Relaxed structures: Ti4Cu2O

In Ti4Cu2O, one Cu atom in 8 was replaced by Li or Cd. All runs used one cell of 28 atoms, in which the atoms and the lattice relaxed.

Ti4Cu2O (Fd-3m), spin-polarized, relaxed in HSE03:
{"group": "Fd-3m", "origin": 2, "cell": {"a": 11.398}, "sites": [["Cu", "32e", 0.0402, 0.0402, 0.2098], ["O", "16d", 0, 0, 0.5], ["Ti", "16c", 0, 0, 0], ["Ti", "48f", 0.0588, 0.375, 0.875]]}

Li substituting for Cu in Ti4Cu2O (Fd-3m), 1 in 8, spin-polarized, relaxed in r2SCAN:
{"group": "R3m", "cell": {"a": 8.043, "c": 19.804}, "sites": [["Cu", "3a", 0, 0, 0.5831], ["Cu", "9b", 0.1101, 0.5551, 0.1389], ["Cu", "9b", 0.2221, 0.4442, 0.945], ["Li", "3a", 0, 0, 0.1678], ["O", "3a", 0, 0, 0.8753], ["O", "9b", 0.1672, 0.3344, 0.7083], ["Ti", "3a", 0, 0, 0.3749], ["Ti", "9b", 0.0007, 0.5004, 0.8753], ["Ti", "9b", 0.0909, 0.5454, 0.4769], ["Ti", "9b", 0.0923, 0.5462, 0.7276], ["Ti", "9b", 0.2111, 0.4223, 0.3553], ["Ti", "9b", 0.2117, 0.4233, 0.6057]]}

Li substituting for Cu in Ti4Cu2O (Fd-3m), 1 in 8, spin-polarized, relaxed in PBEsol:
{"group": "R3m", "cell": {"a": 7.982, "c": 19.659}, "sites": [["Cu", "3a", 0, 0, 0.5824], ["Cu", "9b", 0.1106, 0.2212, 0.4723], ["Cu", "9b", 0.2214, 0.1107, 0.2781], ["Li", "3a", 0, 0, 0.1677], ["O", "3a", 0, 0, 0.8754], ["O", "9b", 0.1668, 0.3337, 0.7084], ["Ti", "3a", 0, 0, 0.3748], ["Ti", "9b", 0.0006, 0.5003, 0.8755], ["Ti", "9b", 0.0926, 0.5463, 0.7268], ["Ti", "9b", 0.0938, 0.5469, 0.4762], ["Ti", "9b", 0.213, 0.4259, 0.6065], ["Ti", "9b", 0.2131, 0.4262, 0.3561]]}

Li substituting for Cu in Ti4Cu2O (Fd-3m), 1 in 8, spin-polarized, relaxed in HSE03:
{"group": "R3m", "cell": {"a": 8.054, "c": 19.814}, "sites": [["Cu", "3a", 0, 0, 0.5836], ["Cu", "9b", 0.1088, 0.5544, 0.1385], ["Cu", "9b", 0.2217, 0.4435, 0.9445], ["Li", "3a", 0, 0, 0.1672], ["O", "3a", 0, 0, 0.8757], ["O", "9b", 0.1677, 0.3353, 0.7085], ["Ti", "3a", 0, 0, 0.3745], ["Ti", "9b", 0.09, 0.545, 0.4773], ["Ti", "9b", 0.0938, 0.5469, 0.7277], ["Ti", "9b", 0.1667, 0.3334, 0.2081], ["Ti", "9b", 0.211, 0.4219, 0.3553], ["Ti", "9b", 0.2128, 0.4257, 0.6063]]}

Cd substituting for Cu in Ti4Cu2O (Fd-3m), 1 in 8, spin-polarized, relaxed in r2SCAN:
{"group": "R3m", "cell": {"a": 8.103, "c": 19.917}, "sites": [["Cd", "3a", 0, 0, 0.165], ["Cu", "3a", 0, 0, 0.5883], ["Cu", "9b", 0.1099, 0.555, 0.1376], ["Cu", "9b", 0.22, 0.4399, 0.9443], ["O", "3a", 0, 0, 0.875], ["O", "9b", 0.1668, 0.3336, 0.7083], ["Ti", "3a", 0, 0, 0.3738], ["Ti", "9b", 0.0829, 0.5415, 0.7248], ["Ti", "9b", 0.0906, 0.5453, 0.4776], ["Ti", "9b", 0.1741, 0.3481, 0.2119], ["Ti", "9b", 0.2105, 0.4209, 0.3561], ["Ti", "9b", 0.2107, 0.4214, 0.6053]]}

Cd substituting for Cu in Ti4Cu2O (Fd-3m), 1 in 8, spin-polarized, relaxed in PBEsol:
{"group": "R3m", "cell": {"a": 8.035, "c": 19.799}, "sites": [["Cd", "3a", 0, 0, 0.164], ["Cu", "3a", 0, 0, 0.5867], ["Cu", "9b", 0.11, 0.2199, 0.4718], ["Cu", "9b", 0.2222, 0.4444, 0.9443], ["O", "3a", 0, 0, 0.8751], ["O", "9b", 0.1668, 0.3337, 0.7081], ["Ti", "3a", 0, 0, 0.3744], ["Ti", "9b", 0.0869, 0.5434, 0.723], ["Ti", "9b", 0.0948, 0.5474, 0.4763], ["Ti", "9b", 0.1731, 0.3462, 0.2126], ["Ti", "9b", 0.213, 0.4261, 0.6063], ["Ti", "9b", 0.2132, 0.4264, 0.3575]]}

Cd substituting for Cu in Ti4Cu2O (Fd-3m), 1 in 8, spin-polarized, relaxed in HSE03:
{"group": "R3m", "cell": {"a": 8.115, "c": 19.908}, "sites": [["Cd", "3a", 0, 0, 0.1647], ["Cu", "3a", 0, 0, 0.5895], ["Cu", "9b", 0.1071, 0.5535, 0.1372], ["Cu", "9b", 0.2187, 0.4375, 0.9443], ["O", "3a", 0, 0, 0.8751], ["O", "9b", 0.0002, 0.5001, 0.375], ["Ti", "3a", 0, 0, 0.3737], ["Ti", "9b", 0.0821, 0.5411, 0.7248], ["Ti", "9b", 0.0895, 0.5448, 0.4778], ["Ti", "9b", 0.1743, 0.3486, 0.212], ["Ti", "9b", 0.2102, 0.4204, 0.356], ["Ti", "9b", 0.2103, 0.4206, 0.6052]]}

Cd substituting for Cu in Ti4Cu2O (Fd-3m), 1 in 8, spin-polarized, relaxed in HSE06:
{"group": "R3m", "cell": {"a": 8.11, "c": 19.885}, "sites": [["Cd", "3a", 0, 0, 0.1646], ["Cu", "3a", 0, 0, 0.5896], ["Cu", "9b", 0.1071, 0.5535, 0.1372], ["Cu", "9b", 0.2186, 0.4373, 0.9442], ["O", "3a", 0, 0, 0.8752], ["O", "9b", 0.0002, 0.5001, 0.375], ["Ti", "3a", 0, 0, 0.3737], ["Ti", "9b", 0.081, 0.5405, 0.7249], ["Ti", "9b", 0.0893, 0.5446, 0.4778], ["Ti", "9b", 0.1743, 0.3487, 0.2119], ["Ti", "9b", 0.2099, 0.4199, 0.356], ["Ti", "9b", 0.2101, 0.4202, 0.6051]]}
